Relaxed structures: HgZnS2

In HgZnS2, one Hg atom in 8 was replaced by Ga, In or Au. All runs used one cell of 32 atoms, in which the atoms and the lattice relaxed.

HgZnS2 (P63mc), relaxed in r2SCAN+D3(BJ) (our DFT code):
{"group": "P6_3mc", "cell": {"a": 3.943, "c": 13.215}, "sites": [["Hg", "2a", 0, 0, 0.0065], ["S", "2a", 0, 0, 0.196], ["S", "2b", "1/3", "2/3", 0.9236], ["Zn", "2b", "1/3", "2/3", 0.7489]]}

Ga substituting for Hg in HgZnS2 (P63mc), 1 in 8, relaxed in r2SCAN (our DFT code):
{"group": "P3m1", "cell": {"a": 7.925, "c": 13.245}, "sites": [["Ga", "1a", 0, 0, 0.4956], ["Hg", "1a", 0, 0, 0.0049], ["Hg", "3d", 0.5013, 0.0027, 0.0061], ["Hg", "3d", 0.5023, 0.0046, 0.5086], ["S", "1a", 0, 0, 0.1962], ["S", "1a", 0, 0, 0.6747], ["S", "1b", "1/3", "2/3", 0.9265], ["S", "1c", "2/3", "1/3", 0.4229], ["S", "3d", 0.0019, 0.501, 0.1997], ["S", "3d", 0.002, 0.501, 0.6976], ["S", "3d", 0.1557, 0.3114, 0.4306], ["S", "3d", 0.3313, 0.1657, 0.9207], ["Zn", "1b", "1/3", "2/3", 0.7529], ["Zn", "1c", "2/3", "1/3", 0.2477], ["Zn", "3d", 0.165, 0.3299, 0.2502], ["Zn", "3d", 0.333, 0.1665, 0.7462]]}

Ga substituting for Hg in HgZnS2 (P63mc), 1 in 8, relaxed in PBEsol (our DFT code):
{"group": "P3m1", "cell": {"a": 7.876, "c": 13.119}, "sites": [["Ga", "1a", 0, 0, 0.4965], ["Hg", "1a", 0, 0, 0.0046], ["Hg", "3d", 0.5011, 0.0021, 0.0057], ["Hg", "3d", 0.502, 0.0041, 0.5079], ["S", "1a", 0, 0, 0.1961], ["S", "1a", 0, 0, 0.6772], ["S", "1b", "1/3", "2/3", 0.9268], ["S", "1c", "2/3", "1/3", 0.4234], ["S", "3d", 0.0017, 0.5009, 0.6974], ["S", "3d", 0.0018, 0.5009, 0.1991], ["S", "3d", 0.1569, 0.3137, 0.4307], ["S", "3d", 0.3317, 0.1659, 0.922], ["Zn", "1b", "1/3", "2/3", 0.752], ["Zn", "1c", "2/3", "1/3", 0.2471], ["Zn", "3d", 0.1651, 0.3303, 0.2497], ["Zn", "3d", 0.3327, 0.1663, 0.7463]]}

Ga substituting for Hg in HgZnS2 (P63mc), 1 in 8, relaxed in r2SCAN+D3(BJ) (our DFT code):
{"group": "P3m1", "cell": {"a": 7.874, "c": 13.197}, "sites": [["Ga", "1a", 0, 0, 0.4954], ["Hg", "1a", 0, 0, 0.0057], ["Hg", "3d", 0.5016, 0.0031, 0.0065], ["Hg", "3d", 0.5022, 0.0043, 0.509], ["S", "1a", 0, 0, 0.1964], ["S", "1a", 0, 0, 0.6745], ["S", "1b", "1/3", "2/3", 0.9265], ["S", "1c", "2/3", "1/3", 0.4226], ["S", "3d", 0.0019, 0.501, 0.1996], ["S", "3d", 0.002, 0.501, 0.6977], ["S", "3d", 0.156, 0.312, 0.4302], ["S", "3d", 0.331, 0.1655, 0.9203], ["Zn", "1b", "1/3", "2/3", 0.753], ["Zn", "1c", "2/3", "1/3", 0.2475], ["Zn", "3d", 0.1651, 0.3302, 0.2501], ["Zn", "3d", 0.3323, 0.1661, 0.746]]}

Ga substituting for Hg in HgZnS2 (P63mc), 1 in 8, relaxed in WC (SIESTA):
{"group": "P3m1", "cell": {"a": 7.93, "c": 13.192}, "sites": [["Ga", "1a", 0, 0, 0.497], ["Hg", "1a", 0, 0, 0.0043], ["Hg", "3d", 0.5015, 0.0029, 0.0049], ["Hg", "3d", 0.5017, 0.0035, 0.5072], ["S", "1a", 0, 0, 0.196], ["S", "1a", 0, 0, 0.6795], ["S", "1b", "1/3", "2/3", 0.9281], ["S", "1c", "2/3", "1/3", 0.4239], ["S", "3d", 0.0016, 0.5008, 0.1983], ["S", "3d", 0.0018, 0.5009, 0.6972], ["S", "3d", 0.1583, 0.3166, 0.4303], ["S", "3d", 0.3315, 0.1658, 0.9232], ["Zn", "1b", "1/3", "2/3", 0.7525], ["Zn", "1c", "2/3", "1/3", 0.247], ["Zn", "3d", 0.1654, 0.3309, 0.2493], ["Zn", "3d", 0.3325, 0.1662, 0.7468]]}

In substituting for Hg in HgZnS2 (P63mc), 1 in 8, relaxed in r2SCAN (our DFT code):
{"group": "P3m1", "cell": {"a": 7.95, "c": 13.353}, "sites": [["Hg", "1a", 0, 0, 0.0062], ["Hg", "3d", 0.5005, 0.0009, 0.0054], ["Hg", "3d", 0.5041, 0.0081, 0.5105], ["In", "1a", 0, 0, 0.4965], ["S", "1a", 0, 0, 0.1969], ["S", "1a", 0, 0, 0.6875], ["S", "1b", "1/3", "2/3", 0.925], ["S", "1c", "2/3", "1/3", 0.4215], ["S", "3d", 0.0006, 0.5003, 0.1967], ["S", "3d", 0.0008, 0.5004, 0.6982], ["S", "3d", 0.1662, 0.3324, 0.4249], ["S", "3d", 0.3318, 0.1659, 0.923], ["Zn", "1b", "1/3", "2/3", 0.7522], ["Zn", "1c", "2/3", "1/3", 0.2467], ["Zn", "3d", 0.1666, 0.3332, 0.247], ["Zn", "3d", 0.3345, 0.1672, 0.7502]]}

In substituting for Hg in HgZnS2 (P63mc), 1 in 8, relaxed in PBEsol (our DFT code):
{"group": "P3m1", "cell": {"a": 7.902, "c": 13.217}, "sites": [["Hg", "1a", 0, 0, 0.0056], ["Hg", "3d", 0.5004, 0.0007, 0.005], ["Hg", "3d", 0.5036, 0.0072, 0.5097], ["In", "1a", 0, 0, 0.4975], ["S", "1a", 0, 0, 0.1966], ["S", "1a", 0, 0, 0.6897], ["S", "1b", "1/3", "2/3", 0.9256], ["S", "1c", "2/3", "1/3", 0.4224], ["S", "3d", 0.0004, 0.5002, 0.1964], ["S", "3d", 0.0007, 0.5003, 0.698], ["S", "3d", 0.167, 0.334, 0.4252], ["S", "3d", 0.3322, 0.1661, 0.9242], ["Zn", "1b", "1/3", "2/3", 0.7515], ["Zn", "1c", "2/3", "1/3", 0.2463], ["Zn", "3d", 0.1666, 0.3333, 0.2465], ["Zn", "3d", 0.3346, 0.1673, 0.75]]}

In substituting for Hg in HgZnS2 (P63mc), 1 in 8, relaxed in r2SCAN+D3(BJ) (our DFT code):
{"group": "P3m1", "cell": {"a": 7.897, "c": 13.308}, "sites": [["Hg", "1a", 0, 0, 0.0072], ["Hg", "3d", 0.5006, 0.0013, 0.0058], ["Hg", "3d", 0.5041, 0.0082, 0.511], ["In", "1a", 0, 0, 0.4963], ["S", "1a", 0, 0, 0.1972], ["S", "1a", 0, 0, 0.6873], ["S", "1b", "1/3", "2/3", 0.9248], ["S", "1c", "2/3", "1/3", 0.421], ["S", "3d", 0.0005, 0.5003, 0.1966], ["S", "3d", 0.0008, 0.5004, 0.6984], ["S", "3d", 0.1666, 0.3332, 0.4245], ["S", "3d", 0.3314, 0.1657, 0.9227], ["Zn", "1b", "1/3", "2/3", 0.7523], ["Zn", "1c", "2/3", "1/3", 0.2465], ["Zn", "3d", 0.1667, 0.3335, 0.2469], ["Zn", "3d", 0.334, 0.167, 0.75]]}

In substituting for Hg in HgZnS2 (P63mc), 1 in 8, relaxed in WC (SIESTA):
{"group": "P3m1", "cell": {"a": 7.958, "c": 13.281}, "sites": [["Hg", "1a", 0, 0, 0.0058], ["Hg", "3d", 0.5004, 0.0008, 0.004], ["Hg", "3d", 0.5041, 0.0082, 0.509], ["In", "1a", 0, 0, 0.4977], ["S", "1a", 0, 0, 0.197], ["S", "1a", 0, 0, 0.6916], ["S", "1b", "1/3", "2/3", 0.9261], ["S", "1c", "2/3", "1/3", 0.422], ["S", "3d", 0.0004, 0.5002, 0.6978], ["S", "3d", 0.0006, 0.5003, 0.1956], ["S", "3d", 0.1681, 0.3362, 0.4255], ["S", "3d", 0.3318, 0.1659, 0.9255], ["Zn", "1b", "1/3", "2/3", 0.7512], ["Zn", "1c", "2/3", "1/3", 0.245], ["Zn", "3d", 0.1669, 0.3338, 0.2465], ["Zn", "3d", 0.3343, 0.1671, 0.7505]]}

Au substituting for Hg in HgZnS2 (P63mc), 1 in 8, spin-polarized, relaxed in r2SCAN (our DFT code):
{"group": "P3m1", "cell": {"a": 7.894, "c": 13.264}, "sites": [["Au", "1a", 0, 0, 0.5117], ["Hg", "1a", 0, 0, 0.0046], ["Hg", "3d", 0.0046, 0.5023, 0.5043], ["Hg", "3d", 0.5, 0, 0.007], ["S", "1a", 0, 0, 0.195], ["S", "1a", 0, 0, 0.6943], ["S", "1b", "1/3", "2/3", 0.9235], ["S", "1c", "2/3", "1/3", 0.4245], ["S", "3d", 0.0003, 0.5001, 0.6946], ["S", "3d", 0.0005, 0.5002, 0.1969], ["S", "3d", 0.1603, 0.3207, 0.4256], ["S", "3d", 0.3345, 0.1673, 0.923], ["Zn", "1b", "1/3", "2/3", 0.7485], ["Zn", "1c", "2/3", "1/3", 0.2499], ["Zn", "3d", 0.166, 0.3321, 0.2504], ["Zn", "3d", 0.3311, 0.1656, 0.7476]]}

Au substituting for Hg in HgZnS2 (P63mc), 1 in 8, spin-polarized, relaxed in PBEsol (our DFT code):
{"group": "P3m1", "cell": {"a": 7.848, "c": 13.122}, "sites": [["Au", "1a", 0, 0, 0.51], ["Hg", "1a", 0, 0, 0.0046], ["Hg", "3d", 0.0052, 0.5026, 0.5036], ["Hg", "3d", 0.5, 0.0001, 0.0065], ["S", "1a", 0, 0, 0.1954], ["S", "1a", 0, 0, 0.6933], ["S", "1b", "1/3", "2/3", 0.9243], ["S", "1c", "2/3", "1/3", 0.4255], ["S", "3d", 0.0002, 0.5001, 0.6945], ["S", "3d", 0.0005, 0.5002, 0.197], ["S", "3d", 0.1602, 0.3204, 0.4268], ["S", "3d", 0.3343, 0.1672, 0.9237], ["Zn", "1b", "1/3", "2/3", 0.7481], ["Zn", "1c", "2/3", "1/3", 0.2495], ["Zn", "3d", 0.1662, 0.3324, 0.2504], ["Zn", "3d", 0.3308, 0.1654, 0.7471]]}

Au substituting for Hg in HgZnS2 (P63mc), 1 in 8, spin-polarized, relaxed in r2SCAN+D3(BJ) (our DFT code):
{"group": "P3m1", "cell": {"a": 7.842, "c": 13.217}, "sites": [["Au", "1a", 0, 0, 0.5128], ["Hg", "1a", 0, 0, 0.0047], ["Hg", "3d", 0.0001, 0.5001, 0.0076], ["Hg", "3d", 0.0049, 0.5024, 0.5046], ["S", "1a", 0, 0, 0.1947], ["S", "1a", 0, 0, 0.6947], ["S", "1b", "1/3", "2/3", 0.9231], ["S", "1c", "2/3", "1/3", 0.4242], ["S", "3d", 0.0003, 0.5001, 0.6944], ["S", "3d", 0.0005, 0.5003, 0.1969], ["S", "3d", 0.1601, 0.3203, 0.4253], ["S", "3d", 0.3349, 0.1674, 0.9226], ["Zn", "1b", "1/3", "2/3", 0.7483], ["Zn", "1c", "2/3", "1/3", 0.2498], ["Zn", "3d", 0.166, 0.332, 0.2503], ["Zn", "3d", 0.3315, 0.1657, 0.7475]]}

Au substituting for Hg in HgZnS2 (P63mc), 1 in 8, spin-polarized, relaxed in WC (SIESTA):
{"group": "P3m1", "cell": {"a": 7.895, "c": 13.203}, "sites": [["Au", "1a", 0, 0, 0.5127], ["Hg", "1a", 0, 0, 0.0026], ["Hg", "3d", 0.0003, 0.5002, 0.0062], ["Hg", "3d", 0.0061, 0.503, 0.5031], ["S", "1a", 0, 0, 0.194], ["S", "1a", 0, 0, 0.6954], ["S", "1b", "1/3", "2/3", 0.9248], ["S", "1c", "2/3", "1/3", 0.4265], ["S", "3d", 0.0004, 0.5002, 0.6941], ["S", "3d", 0.0004, 0.5002, 0.1968], ["S", "3d", 0.16, 0.32, 0.4266], ["S", "3d", 0.3352, 0.1676, 0.9244], ["Zn", "1b", "1/3", "2/3", 0.7481], ["Zn", "1c", "2/3", "1/3", 0.2503], ["Zn", "3d", 0.1658, 0.3316, 0.25], ["Zn", "3d", 0.3319, 0.1659, 0.7474]]}
